Relaxed structures: Ti4SnC2Se

Hydrostatic pressure was applied to Ti4SnC2Se. The atoms and the lattice relaxed at each pressure.

Ti4SnC2Se (P-6m2), relaxed in PBEsol (Quantum ESPRESSO):
{"group": "P-6m2", "cell": {"a": 3.181, "c": 12.599}, "sites": [["C", "2h", "1/3", "2/3", 0.2675], ["Se", "1b", 0, 0, 0.5], ["Sn", "1e", "2/3", "1/3", 0], ["Ti", "2g", 0, 0, 0.1824], ["Ti", "2i", "2/3", "1/3", 0.3561]]}

Ti4SnC2Se (P-6m2), relaxed in TM (VASP):
{"group": "P-6m2", "cell": {"a": 3.194, "c": 12.655}, "sites": [["C", "2h", "1/3", "2/3", 0.267], ["Se", "1b", 0, 0, 0.5], ["Sn", "1e", "2/3", "1/3", 0], ["Ti", "2g", 0, 0, 0.1811], ["Ti", "2i", "2/3", "1/3", 0.3557]]}

Ti4SnC2Se (P-6m2), at 5 GPa, relaxed in r2SCAN (VASP):
{"group": "P-6m2", "cell": {"a": 3.185, "c": 12.561}, "sites": [["C", "2h", "1/3", "2/3", 0.267], ["Se", "1b", 0, 0, 0.5], ["Sn", "1e", "2/3", "1/3", 0], ["Ti", "2g", 0, 0, 0.1809], ["Ti", "2i", "2/3", "1/3", 0.3558]]}

Ti4SnC2Se (P-6m2), at 5 GPa, relaxed in PBEsol (Quantum ESPRESSO):
{"group": "P-6m2", "cell": {"a": 3.149, "c": 12.481}, "sites": [["C", "2h", "1/3", "2/3", 0.2669], ["Se", "1b", 0, 0, 0.5], ["Sn", "1e", "2/3", "1/3", 0], ["Ti", "2g", 0, 0, 0.1809], ["Ti", "2i", "2/3", "1/3", 0.3563]]}

Ti4SnC2Se (P-6m2), at 5 GPa, relaxed in TM (VASP):
{"group": "P-6m2", "cell": {"a": 3.162, "c": 12.541}, "sites": [["C", "2h", "1/3", "2/3", 0.2666], ["Se", "1b", 0, 0, 0.5], ["Sn", "1e", "2/3", "1/3", 0], ["Ti", "2g", 0, 0, 0.1798], ["Ti", "2i", "2/3", "1/3", 0.3561]]}

Ti4SnC2Se (P-6m2), at 10 GPa, relaxed in r2SCAN (VASP):
{"group": "P-6m2", "cell": {"a": 3.156, "c": 12.455}, "sites": [["C", "2h", "1/3", "2/3", 0.2665], ["Se", "1b", 0, 0, 0.5], ["Sn", "1e", "2/3", "1/3", 0], ["Ti", "2g", 0, 0, 0.1797], ["Ti", "2i", "2/3", "1/3", 0.3559]]}

Ti4SnC2Se (P-6m2), at 10 GPa, relaxed in PBEsol (Quantum ESPRESSO):
{"group": "P-6m2", "cell": {"a": 3.121, "c": 12.381}, "sites": [["C", "2h", "1/3", "2/3", 0.2663], ["Se", "1b", 0, 0, 0.5], ["Sn", "1e", "2/3", "1/3", 0], ["Ti", "2g", 0, 0, 0.1797], ["Ti", "2i", "2/3", "1/3", 0.3564]]}

Ti4SnC2Se (P-6m2), at 10 GPa, relaxed in TM (VASP):
{"group": "P-6m2", "cell": {"a": 3.134, "c": 12.454}, "sites": [["C", "2h", "1/3", "2/3", 0.2661], ["Se", "1b", 0, 0, 0.5], ["Sn", "1e", "2/3", "1/3", 0], ["Ti", "2g", 0, 0, 0.1788], ["Ti", "2i", "2/3", "1/3", 0.3561]]}

Ti4SnC2Se (P-6m2), at 20 GPa, relaxed in r2SCAN (VASP):
{"group": "P-6m2", "cell": {"a": 3.105, "c": 12.285}, "sites": [["C", "2h", "1/3", "2/3", 0.2657], ["Se", "1b", 0, 0, 0.5], ["Sn", "1e", "2/3", "1/3", 0], ["Ti", "2g", 0, 0, 0.1779], ["Ti", "2i", "2/3", "1/3", 0.3562]]}

Ti4SnC2Se (P-6m2), at 20 GPa, relaxed in PBEsol (Quantum ESPRESSO):
{"group": "P-6m2", "cell": {"a": 3.071, "c": 12.22}, "sites": [["C", "2h", "1/3", "2/3", 0.2655], ["Se", "1b", 0, 0, 0.5], ["Sn", "1e", "2/3", "1/3", 0], ["Ti", "2g", 0, 0, 0.1779], ["Ti", "2i", "2/3", "1/3", 0.3568]]}

Ti4SnC2Se (P-6m2), at 20 GPa, relaxed in TM (VASP):
{"group": "P-6m2", "cell": {"a": 3.083, "c": 12.301}, "sites": [["C", "2h", "1/3", "2/3", 0.2655], ["Se", "1b", 0, 0, 0.5], ["Sn", "1e", "2/3", "1/3", 0], ["Ti", "2g", 0, 0, 0.1773], ["Ti", "2i", "2/3", "1/3", 0.3567]]}
